Relaxed structures: PtPdGeSi

In PtPdGeSi, every Ge atom was replaced by V, Ni or Sn. Each began in the structure of PtPdGeSi, and the atoms and the lattice relaxed within its symmetry.

PtPdSnSi (Pmc21), held on the lattice of PtPdGeSi, relaxed in PBEsol (GPAW):
{"group": "Pmc2_1", "cell": {"a": 3.589, "b": 6.097, "c": 5.631}, "sites": [["Pd", "2a", 0, 0.089, 0.4972], ["Pt", "2b", 0.5, 0.4449, 0.4889], ["Si", "2a", 0, 0.3476, 0.1846], ["Sn", "2b", 0.5, 0.1568, 0.8293]]}
